Monoclinic Co3FeNi2P4 from first principles

Co3FeNi2P4 was derived from Ru3Ni3P4 (Pmm2; itself made from Rh3P2 by substitution) by replacing Ru by Co, then replacing 33.3% of the Ni by Fe in an ordered pattern.

How was it computed?
The geometry is from PBE (420 eV cutoff) under symmetry constraints. Single-point runs followed with r2SCAN.

Computing times, on virtual CPUs of a shared Intel Xeon (Granite Rapids) server
Method | k-points | One run
PBE | 11×5×6 | 1.9 min on 8 CPUs
r2SCAN | 11×5×6 | 7.3 min on 4 CPUs
One run is the wall time to compute the 10-atom cell from scratch, at fixed geometry with those k-points, plus any analysis of its bands, orbitals and charges, which differs between methods.

The density of states is a broadened average over interpolated bands, and can be 20% or more from the value at the Fermi level itself. The formation energy's elemental references include orthorhombic P. The spins were started parallel, and another order may lie lower.

Where are the atoms?
data_Co3FeNi2P4
_symmetry_space_group_name_H-M 'Pm'
_symmetry_Int_Tables_number 6
_cell_length_a 5.864
_cell_length_b 3.124
_cell_length_c 6.383
_cell_angle_alpha 90
_cell_angle_beta 90.01
_cell_angle_gamma 90
loop_
_atom_site_label
_atom_site_fract_x
_atom_site_fract_y
_atom_site_fract_z
P1 0.2497 0 0.9986
P2 0.7491 0.5 0.7416
P3 0.257 0 0.5017
P4 0.737 0.5 0.2596
Fe1 0.0052 0 0.7471
Ni1 0.635 0 0.0027
Ni2 0.9975 0 0.2519
Co1 0.3775 0.5 0.7575
Co2 0.628 0 0.496
Co3 0.364 0.5 0.2432

What does the calculation predict?
Property | PBE | r2SCAN
Formation energy (eV/atom) | −0.514 | n/a
Spin moment per atom (μB) | 0.06 | 0.07
Volume per atom (Å³) | 11.69 | n/a
Density of states within 0.4 eV of E_F (states/eV per atom) | 0.40 | 0.31

It has no band gap in PBE, and the states at the Fermi level are mainly Co d and Fe d. The machine-learned potential SevenNet-0 has no result, as it relaxes the crystal to another structure.